Relaxed structures: CrB

In CrB, every B atom was replaced by C, Al, P or Ga. Each began in the structure of CrB, and the atoms and the lattice relaxed within its symmetry.

CrC (Cmcm), relaxed in SCAN+rVV10 (VASP):
{"group": "Cmcm", "cell": {"a": 2.625, "b": 7.07, "c": 3.451}, "sites": [["C", "4c", 0, 0.4021, 0.25], ["Cr", "4c", 0, 0.1217, 0.25]]}

CrC (Cmcm), relaxed in HSE06 (our DFT code):
{"group": "Cmcm", "cell": {"a": 2.591, "b": 6.995, "c": 3.454}, "sites": [["C", "4c", 0, 0.4044, 0.25], ["Cr", "4c", 0, 0.1214, 0.25]]}

CrAl (Cmcm), spin-polarized, unstable to distortion according to a learned potential, relaxed in r2SCAN (our DFT code) (doubtful):
{"group": "Cmcm", "cell": {"a": 2.584, "b": 9.831, "c": 4.167}, "sites": [["Al", "4c", 0, 0.4254, 0.25], ["Cr", "4c", 0, 0.1735, 0.25]]}

CrAl (Cmcm), spin-polarized, unstable to distortion according to a learned potential, relaxed in HSE06 (our DFT code) (doubtful):
{"group": "Cmcm", "cell": {"a": 2.96, "b": 10.397, "c": 4.339}, "sites": [["Al", "4c", 0, 0.4246, 0.25], ["Cr", "4c", 0, 0.16, 0.25]]}

CrP (Cmcm), relaxed in SCAN+rVV10 (VASP):
{"group": "Cmcm", "cell": {"a": 2.976, "b": 7.946, "c": 3.917}, "sites": [["Cr", "4c", 0, 0.1265, 0.25], ["P", "4c", 0, 0.4084, 0.25]]}

CrP (Cmcm), relaxed in HSE06 (our DFT code):
{"group": "Cmcm", "cell": {"a": 2.954, "b": 7.896, "c": 3.856}, "sites": [["Cr", "4c", 0, 0.1295, 0.25], ["P", "4c", 0, 0.4108, 0.25]]}

CrGa (Cmcm), spin-polarized, relaxed in HSE12s (our DFT code) (doubtful):
{"group": "Cmcm", "cell": {"a": 3.076, "b": 10.368, "c": 4.26}, "sites": [["Cr", "4c", 0, 0.1583, 0.25], ["Ga", "4c", 0, 0.423, 0.25]]}

CrC (Cmcm), held on the lattice of CrB, relaxed in r2SCAN (our DFT code):
{"group": "Cmcm", "cell": {"a": 2.904, "b": 7.794, "c": 2.901}, "sites": [["C", "4c", 0, 0.3775, 0.75], ["Cr", "4c", 0, 0.1348, 0.75]]}

CrC (Cmcm), held on the lattice of CrB, relaxed in SCAN+rVV10 (VASP):
{"group": "Cmcm", "cell": {"a": 2.895, "b": 7.784, "c": 2.893}, "sites": [["C", "4c", 0, 0.38, 0.75], ["Cr", "4c", 0, 0.1345, 0.75]]}

CrC (Cmcm), held on the lattice of CrB, relaxed in HSE06 (our DFT code):
{"group": "Cmcm", "cell": {"a": 2.876, "b": 7.754, "c": 2.888}, "sites": [["C", "4c", 0, 0.3774, 0.25], ["Cr", "4c", 0, 0.1368, 0.25]]}
